Relaxed structures: CdHg4STe4

Films of CdHg4STe4 were cut with (010) or (100) faces. Each has the bulk's composition, and bare surfaces. Indices refer to the conventional cell of the ordered crystal (Imm2). The in-plane lattice was held at the bulk's, and all atoms relaxed.

The (010) surface of CdHg4STe4 (Imm2), 11.3 Å film, relaxed in r2SCAN (VASP):
10
Lattice="6.4125 0 0 0 4.5603 0 0 0 22.113" pbc="T T F"
Te 4.738 2.28 6.326
Hg 6.122 0 7.076
Hg 3.47 2.28 8.839
Te 1.738 0 8.945
Cd 6.23 0 11.057
S 4.916 2.28 11.057
Te 1.738 0 13.168
Hg 3.47 2.28 13.274
Hg 6.122 0 15.037
Te 4.738 2.28 15.787

The (010) surface of CdHg4STe4 (Imm2), 11.3 Å film, relaxed in PBEsol (VASP):
10
Lattice="6.3546 0 0 0 4.5215 0 0 0 22.113" pbc="T T F"
Te 4.688 2.261 6.373
Hg 6.067 0 7.114
Hg 3.436 2.261 8.875
Te 1.729 0 8.968
Cd 6.178 0 11.057
S 4.874 2.261 11.057
Te 1.729 0 13.145
Hg 3.436 2.261 13.238
Hg 6.067 0 14.999
Te 4.688 2.261 15.74
